Computed properties of ZrTiSiGe (Pm)

The starting structure is that of TiSi (Pmm2), with 1/2 of the Si replaced by Ge and 1/2 of the Ti replaced by Zr in one ordered arrangement.

How was it computed?
The geometry is from LDA (Quantum ESPRESSO, 80 Ry cutoff) under symmetry constraints. Values from the machine-learned potential MACE-MPA-0 follow a separate relaxation.

Computing times, on virtual CPUs of a shared server
Method | k-points | One run
LDA (Quantum ESPRESSO) | 7×10×5 | 3.2 min on 16 CPUs
r2SCAN+rVV10 (VASP) | 7×10×5 | not given
MACE-MPA-0 | n/a | under 1 s on 1 CPU
One run is the wall time to compute the 8-atom cell from scratch, at fixed geometry with those k-points, plus any analysis of its bands, orbitals and charges, which differs between methods.

The density of states is a broadened average over interpolated bands, and can be 20% or more from the value at the Fermi level itself.

Where are the atoms?
data_ZrTiSiGe
_symmetry_space_group_name_H-M 'Pm'
_symmetry_Int_Tables_number 6
_cell_length_a 5.151
_cell_length_b 3.708
_cell_length_c 6.749
_cell_angle_alpha 90
_cell_angle_beta 90.94
_cell_angle_gamma 90
loop_
_atom_site_label
_atom_site_fract_x
_atom_site_fract_y
_atom_site_fract_z
Si1 0.3431 0 0.8042
Si2 0.8597 0.5 0.2133
Ti1 0.0699 0 0.4237
Ti2 0.3257 0.5 0.0703
Ge1 0.5411 0 0.2865
Ge2 0.0576 0.5 0.6967
Zr1 0.5673 0.5 0.5744
Zr2 0.8295 0 0.9309

What does the calculation predict?
Property | Method and value
Formation energy (eV/atom) | LDA gives −0.839, MACE-MPA-0 gives −0.741
Volume per atom (Å³) | LDA gives 16.11, MACE-MPA-0 gives 16.90
Bulk modulus (GPa) | MACE-MPA-0 gives 146
Density of states at E_F (states/eV per atom) | LDA gives 0.27

It has no band gap in LDA, and the states at the Fermi level are mainly Ti d and Zr d.

What is known of its stability?
At 0 K, MACE-MPA-0 finds no imaginary vibration in a supercell of 64 atoms.